ScAgIn2 (Pm-3m)

This crystal was modelled from ScAgZn2 (Fm-3m) by replacing Zn by In, then rearranging the Sc and Ag atoms into a pattern of space group Pm-3m.

Method
The geometry is from r2SCAN (VASP, 450 eV cutoff) under symmetry constraints. Single-point runs followed with TASK (VASP). Values from PBEsol (VASP) and the machine-learned potential MACE-MPA-0 follow a separate relaxation.

Computing times, on virtual CPUs of a shared Intel Xeon server
Method | k-points | One run
r2SCAN (VASP) | 5×5×5 | not given
r2SCAN (GPAW) | 5×5×5 | 23 min on 8 CPUs
PBEsol (VASP) | 5×5×5 | not given
TASK (VASP) | 5×5×5 | not given
MACE-MPA-0 | n/a | under 1 s on 1 CPU
One run is the wall time to compute the 16-atom cell from scratch, at fixed geometry with those k-points, plus any analysis of its bands, orbitals and charges, which differs between methods.

TASK is a meta-GGA for band gaps, whose exchange depends strongly on the kinetic energy density, with LDA correlation. The density of states is a broadened average over interpolated bands, and can be 20% or more from the value at the Fermi level itself.

Structure
The crystal is cubic (Pm-3m). Its primitive cell in extended XYZ format, in Å:
16
Lattice="0 -6.981 0 0 0 6.981 -6.981 0 0" pbc="T T T"
Sc 0 0 0
Sc -3.49 0 3.49
Sc -3.49 -3.49 0
Sc -3.49 0 0
Ag 0 -3.49 3.49
Ag -3.49 -3.49 3.49
Ag 0 -3.49 0
Ag 0 0 3.49
In -5.306 -5.165 1.816
In -1.675 -5.165 5.165
In -1.675 -1.816 1.816
In -5.306 -1.816 5.165
In -1.675 -1.816 5.165
In -5.306 -1.816 1.816
In -5.306 -5.165 5.165
In -1.675 -5.165 1.816

Properties
Property | r2SCAN | PBEsol | MACE-MPA-0 | TASK
Formation energy (eV/atom) | −0.255 | −0.247 | −0.207 | n/a
Volume per atom (Å³) | 21.26 | 20.58 | 21.95 | n/a
Bulk modulus (GPa) | n/a | n/a | 55 | n/a
Density of states within 0.4 eV of E_F (states/eV per atom) | 0.50 | 0.54 | n/a | 0.45

It has no band gap in r2SCAN, and the states at the Fermi level are mainly Sc d.

Stability
At 0 K, MACE-MPA-0 finds it unstable, with imaginary vibration at the zone centre (down to 36i cm⁻¹). In r2SCAN another ordering, of space group P4/mmm, lies 108 meV/atom lower.